Computed properties of CaTiNb2O8 (I-4m2)

CaTiNb2O8 was derived from CaZrV2O8 (I-4m2) by replacing V by Nb, then replacing Zr by Ti.

The geometry is from HSE06 (VASP, 520 eV cutoff) under symmetry constraints. Values from r2SCAN (VASP) and the machine-learned potential MACE-MPA-0 follow a separate relaxation.

Computing times, on virtual CPUs of a shared Intel Xeon server
Method | k-points | One run
HSE06 (VASP) | 2×2×2 | 4.6 min on 6 CPUs
r2SCAN (VASP) | 5×5×5 | 6.1 min on 1 CPU
MACE-MPA-0 | n/a | under 1 s on 1 CPU
One run is the wall time to compute the 12-atom cell from scratch, at fixed geometry with those k-points, plus any analysis of its bands, orbitals and charges, which differs between methods. Semilocal runs correct the energies, forces and stresses of HSE06 (VASP) for a coarse k-mesh, and a single run's time leaves them out.

A machine-learned potential finds that this structure, once disturbed, distorts and gains at least 130 meV per atom. Optical values are for the mean permittivity over polarisations, from direct transitions, broadened by 0.1 eV or more, and lack excitons, local fields and phonons. They have a k-mesh of their own (8×8×8), which can leave them a few per cent off. For HSE06 they come from its own bands, often on a coarser mesh. The onset of absorption is not the band gap. In tests on known crystals, it was typically 23% too low in PBEsol and 8% too low in r2SCAN, but 9% too high with the hybrid HSE06. In tests on transparent crystals, the index at 589 nm was typically 11% too high in PBEsol and 6% too high in r2SCAN, and 3 or 4% off with the hybrid HSE06. The HSE06 k-mesh is coarse, which can put its gap about 0.1 eV off.

The crystal is tetragonal (I-4m2). Its primitive cell in POSCAR format:
CaTiNb2O8
1.0
0 3.1859 -4.936
0 3.1859 4.936
4.936 -3.1859 0
O Ca Nb Ti
8 1 2 1
Direct
0.882 0.667 0.215
0.333 0.5479 0.215
0.4521 0.667 0.785
0.333 0.118 0.785
0.3625 0.0454 0.3171
0.9546 0.2716 0.3171
0.7284 0.0454 0.6829
0.9546 0.6375 0.6829
0 0 0
0.5 0.5 0
0.75 0.25 0.5
0.25 0.75 0.5

Property | HSE06 | r2SCAN | MACE-MPA-0
Band gap (eV) | 3.37 | 2.21 | n/a
Formation energy (eV/atom) | −2.771 | −2.919 | −2.726
Volume per atom (Å³) | 12.94 | 13.06 | 13.52
Onset of strong absorption (10 per μm), in eV | 4.36 | 3.18 | n/a
Reflectance at 589 nm (%) | 13.4 | 17.7 | n/a
Refractive index at 589 nm | 2.16 | 2.45 | n/a

In HSE06 the gap is direct; the valence edge is mainly O p; the conduction edge is mainly Ti d and Nb d.

At 0 K, MACE-MPA-0 finds it unstable, with imaginary vibration at the zone centre (down to 202i cm⁻¹).